Relaxed structures: In5P2As3

Films of In5P2As3 with (11-20) faces were cut to different thicknesses. Each has the bulk's composition, and bare surfaces. Indices refer to the conventional cell of the ordered crystal (R3m). On the cubic axes of the simpler crystal in which P and As aren't told apart, (11-20) is of the type {110}. The in-plane lattice was held at the bulk's, and all atoms relaxed.

The (11-20) surface of In5P2As3 (R3m), 4.2 Å film, relaxed in PBEsol:
20
Lattice="17.503 0 0 -1.0294 7.2796 0 0 0 15.1225" pbc="T T F"
As 14.053 0.567 6.175
As 6.851 2.049 6.171
As 2.717 6.358 6.165
P -0.355 3.454 6.336
P 9.941 4.952 6.336
In 4.997 7.079 7.234
In 16.333 1.252 7.256
In 9.129 2.747 7.25
In 1.885 4.136 7.27
In 12.185 5.622 7.266
In 2.399 0.496 7.852
In 12.699 1.982 7.856
In 5.511 3.44 7.889
In 15.818 4.892 7.866
In 8.614 6.387 7.872
P 10.456 1.312 8.787
P -0.869 7.094 8.786
As 13.538 4.207 8.948
As 3.232 2.718 8.958
As 6.336 5.689 8.951

The (11-20) surface of In5P2As3 (R3m), 6.4 Å film, relaxed in PBEsol:
30
Lattice="17.503 0 0 -1.0294 7.2796 0 0 0 17.2449" pbc="T T F"
As 13.874 0.773 6.209
As 6.712 2.23 6.203
As 2.498 6.587 6.206
P 16.97 3.627 6.335
P 9.775 5.102 6.334
In 4.984 7.076 6.847
In 16.346 1.25 6.909
In 9.18 2.717 6.905
In 1.87 4.144 6.865
In 12.179 5.618 6.863
In 2.695 0.134 8.622
P 10.458 1.304 8.622
In 13.025 1.601 8.622
As 3.242 2.736 8.622
In 5.89 3.053 8.622
As 13.538 4.209 8.622
In 16.173 4.556 8.622
As 6.337 5.675 8.622
In 8.977 6.028 8.622
P -0.903 7.116 8.622
In 16.346 1.25 10.336
In 9.18 2.717 10.34
In 1.87 4.144 10.38
In 12.179 5.618 10.382
In 4.984 7.076 10.398
P 16.97 3.627 10.91
P 9.775 5.102 10.911
As 13.874 0.773 11.036
As 6.712 2.23 11.041
As 2.498 6.587 11.039

The (11-20) surface of In5P2As3 (R3m), 8.5 Å film, relaxed in PBEsol:
40
Lattice="17.503 0 0 -1.0294 7.2796 0 0 0 19.3674" pbc="T T F"
As 2.527 6.564 6.145
As 13.891 0.751 6.156
As 6.713 2.223 6.153
P 16.956 3.625 6.35
P 9.792 5.093 6.347
In 9.111 2.763 7.048
In 1.82 4.197 6.993
In 12.156 5.665 7.004
In 4.952 7.127 6.967
In 16.289 1.29 7.054
In 2.623 0.229 8.434
In 12.928 1.7 8.432
In 5.773 3.162 8.439
In 16.1 4.636 8.528
In 8.912 6.107 8.515
P 10.403 1.355 8.695
As 3.17 2.794 8.711
As 13.49 4.259 8.73
As 6.299 5.733 8.704
P -0.934 7.163 8.691
As 14.005 0.619 10.637
As 6.814 2.094 10.663
P -0.419 3.523 10.677
P 9.889 4.995 10.672
As 2.656 6.434 10.657
In 16.614 0.996 10.839
In 9.427 2.468 10.853
In 2.109 3.869 10.933
In 12.413 5.34 10.935
In 5.258 6.801 10.928
In 15.774 4.93 12.313
In 8.596 6.402 12.32
In 2.335 0.557 12.374
In 12.671 2.025 12.363
In 5.466 3.487 12.401
P 10.307 1.454 13.021
P 16.442 7.264 13.018
As 3.042 2.924 13.222
As 13.377 4.391 13.212
As 6.198 5.863 13.215
